Relaxed structures: In3Ga2Al3As8

In In3Ga2Al3As8, one In atom in 6 (site 2 of 3) was replaced by Mg, Cd or Sn. All runs used one cell of 32 atoms, in which the atoms and the lattice relaxed.

In3Ga2Al3As8 (P222), relaxed in r2SCAN+D3(BJ):
{"group": "P222", "cell": {"a": 5.796, "b": 5.808, "c": 11.627}, "sites": [["Al", "1f", 0.5, 0, 0.5], ["Al", "2t", 0.5, 0.5, 0.2548], ["As", "4u", 0.249, 0.2516, 0.138], ["As", "4u", 0.2619, 0.2388, 0.6276], ["Ga", "2q", 0, 0, 0.2548], ["In", "1b", 0.5, 0, 0], ["In", "1c", 0, 0.5, 0], ["In", "1g", 0, 0.5, 0.5]]}

Mg substituting for In (site 2 of 3) in In3Ga2Al3As8 (P222), 1 in 6, relaxed in r2SCAN:
{"group": "F222", "cell": {"a": 11.582, "b": 11.585, "c": 23.565}, "sites": [["Al", "8g", 0, 0, 0.2491], ["Al", "16k", 0.0015, 0.2497, 0.873], ["As", "16k", 0.1184, 0.1189, 0.6868], ["As", "16k", 0.1197, 0.1198, 0.1858], ["As", "16k", 0.123, 0.1232, 0.931], ["As", "16k", 0.1261, 0.1263, 0.4313], ["Ga", "16k", 0.2497, 0.0019, 0.873], ["In", "4b", 0, 0, 0.5], ["In", "4c", 0.25, 0.25, 0.25], ["In", "4d", 0.25, 0.25, 0.75], ["In", "8h", 0.25, 0.25, 0.5017], ["Mg", "4a", 0, 0, 0]]}

Mg substituting for In (site 2 of 3) in In3Ga2Al3As8 (P222), 1 in 6, relaxed in PBEsol:
{"group": "F222", "cell": {"a": 11.561, "b": 11.564, "c": 23.511}, "sites": [["Al", "8g", 0, 0, 0.2488], ["Al", "16k", 0.0016, 0.2499, 0.873], ["As", "16k", 0.1186, 0.1187, 0.6869], ["As", "16k", 0.1202, 0.12, 0.1856], ["As", "16k", 0.1231, 0.123, 0.9311], ["As", "16k", 0.1263, 0.1263, 0.4315], ["Ga", "16k", 0.25, 0.0019, 0.6269], ["In", "4b", 0, 0, 0.5], ["In", "4c", 0.25, 0.25, 0.25], ["In", "4d", 0.25, 0.25, 0.75], ["In", "8h", 0.25, 0.25, 0.502], ["Mg", "4a", 0, 0, 0]]}

Mg substituting for In (site 2 of 3) in In3Ga2Al3As8 (P222), 1 in 6, relaxed in r2SCAN+D3(BJ):
{"group": "F222", "cell": {"a": 11.525, "b": 11.528, "c": 23.46}, "sites": [["Al", "8g", 0, 0, 0.2491], ["Al", "16k", 0.0015, 0.2496, 0.873], ["As", "16k", 0.1184, 0.1188, 0.6867], ["As", "16k", 0.1197, 0.1198, 0.1858], ["As", "16k", 0.1229, 0.123, 0.9311], ["As", "16k", 0.1262, 0.1263, 0.4312], ["Ga", "16k", 0.2498, 0.0019, 0.873], ["In", "4b", 0, 0, 0.5], ["In", "4c", 0.25, 0.25, 0.25], ["In", "4d", 0.25, 0.25, 0.75], ["In", "8h", 0.25, 0.25, 0.5018], ["Mg", "4a", 0, 0, 0]]}

Cd substituting for In (site 2 of 3) in In3Ga2Al3As8 (P222), 1 in 6, spin-polarized, relaxed in r2SCAN:
{"group": "F222", "cell": {"a": 11.579, "b": 11.596, "c": 23.617}, "sites": [["Al", "8g", 0, 0, 0.2488], ["Al", "16k", 0.001, 0.2495, 0.6275], ["As", "16k", 0.1183, 0.1187, 0.6871], ["As", "16k", 0.1197, 0.1199, 0.1857], ["As", "16k", 0.1255, 0.1258, 0.4311], ["As", "16k", 0.1255, 0.1254, 0.9301], ["Cd", "4a", 0, 0, 0], ["Ga", "16k", 0.2494, 0.0011, 0.6275], ["In", "4b", 0, 0, 0.5], ["In", "4c", 0.25, 0.25, 0.25], ["In", "4d", 0.25, 0.25, 0.75], ["In", "8h", 0.25, 0.25, 0.5001]]}

Cd substituting for In (site 2 of 3) in In3Ga2Al3As8 (P222), 1 in 6, spin-polarized, relaxed in PBEsol:
{"group": "F222", "cell": {"a": 11.556, "b": 11.573, "c": 23.542}, "sites": [["Al", "8g", 0, 0, 0.2487], ["Al", "16k", 0.0011, 0.2497, 0.6273], ["As", "16k", 0.1186, 0.1188, 0.687], ["As", "16k", 0.1201, 0.1199, 0.1856], ["As", "16k", 0.125, 0.1246, 0.9307], ["As", "16k", 0.1256, 0.1257, 0.4313], ["Cd", "4a", 0, 0, 0], ["Ga", "16k", 0.2495, 0.0012, 0.6273], ["In", "4b", 0, 0, 0.5], ["In", "4c", 0.25, 0.25, 0.25], ["In", "4d", 0.25, 0.25, 0.75], ["In", "8h", 0.25, 0.25, 0.5003]]}

Cd substituting for In (site 2 of 3) in In3Ga2Al3As8 (P222), 1 in 6, spin-polarized, relaxed in r2SCAN+D3(BJ):
{"group": "F222", "cell": {"a": 11.521, "b": 11.539, "c": 23.509}, "sites": [["Al", "8g", 0, 0, 0.2488], ["Al", "16k", 0.001, 0.2495, 0.6274], ["As", "16k", 0.1182, 0.1187, 0.6871], ["As", "16k", 0.1197, 0.1198, 0.1857], ["As", "16k", 0.1254, 0.1253, 0.9302], ["As", "16k", 0.1255, 0.1258, 0.4311], ["Cd", "4a", 0, 0, 0], ["Ga", "16k", 0.2494, 0.0011, 0.6275], ["In", "4b", 0, 0, 0.5], ["In", "4c", 0.25, 0.25, 0.25], ["In", "4d", 0.25, 0.25, 0.75], ["In", "8h", 0.25, 0.25, 0.5001]]}

Sn substituting for In (site 2 of 3) in In3Ga2Al3As8 (P222), 1 in 6, relaxed in r2SCAN:
{"group": "F222", "cell": {"a": 11.695, "b": 11.698, "c": 23.453}, "sites": [["Al", "8h", 0.25, 0.25, 0.5007], ["Al", "16k", 0.0009, 0.2497, 0.378], ["As", "16k", 0.1224, 0.1216, 0.82], ["As", "16k", 0.1244, 0.1254, 0.319], ["As", "16k", 0.1303, 0.1308, 0.5639], ["As", "16k", 0.1305, 0.1317, 0.063], ["Ga", "16k", 0.2491, 0.0017, 0.3783], ["In", "4a", 0, 0, 0], ["In", "4b", 0, 0, 0.5], ["In", "4c", 0.25, 0.25, 0.25], ["In", "8g", 0, 0, 0.2512], ["Sn", "4d", 0.25, 0.25, 0.75]]}

Sn substituting for In (site 2 of 3) in In3Ga2Al3As8 (P222), 1 in 6, relaxed in PBEsol:
{"group": "F222", "cell": {"a": 11.682, "b": 11.687, "c": 23.357}, "sites": [["Al", "8g", 0, 0, 0.2497], ["Al", "16k", 0.0005, 0.2494, 0.3722], ["As", "16k", 0.1191, 0.1198, 0.6866], ["As", "16k", 0.1193, 0.1196, 0.1862], ["As", "16k", 0.1246, 0.1254, 0.4311], ["As", "16k", 0.1283, 0.1273, 0.9304], ["Ga", "16k", 0.2486, 0.0012, 0.3719], ["In", "4b", 0, 0, 0.5], ["In", "4c", 0.25, 0.25, 0.25], ["In", "4d", 0.25, 0.25, 0.75], ["In", "8h", 0.25, 0.25, 0.0015], ["Sn", "4a", 0, 0, 0]]}

Sn substituting for In (site 2 of 3) in In3Ga2Al3As8 (P222), 1 in 6, relaxed in r2SCAN+D3(BJ):
{"group": "F222", "cell": {"a": 11.638, "b": 11.641, "c": 23.343}, "sites": [["Al", "8h", 0.25, 0.25, 0.5008], ["Al", "16k", 0.0009, 0.2498, 0.378], ["As", "16k", 0.1224, 0.1215, 0.8201], ["As", "16k", 0.1244, 0.1254, 0.3191], ["As", "16k", 0.1303, 0.1308, 0.564], ["As", "16k", 0.1306, 0.1317, 0.063], ["Ga", "16k", 0.2492, 0.0018, 0.3783], ["In", "4a", 0, 0, 0], ["In", "4b", 0, 0, 0.5], ["In", "4c", 0.25, 0.25, 0.25], ["In", "8g", 0, 0, 0.2512], ["Sn", "4d", 0.25, 0.25, 0.75]]}
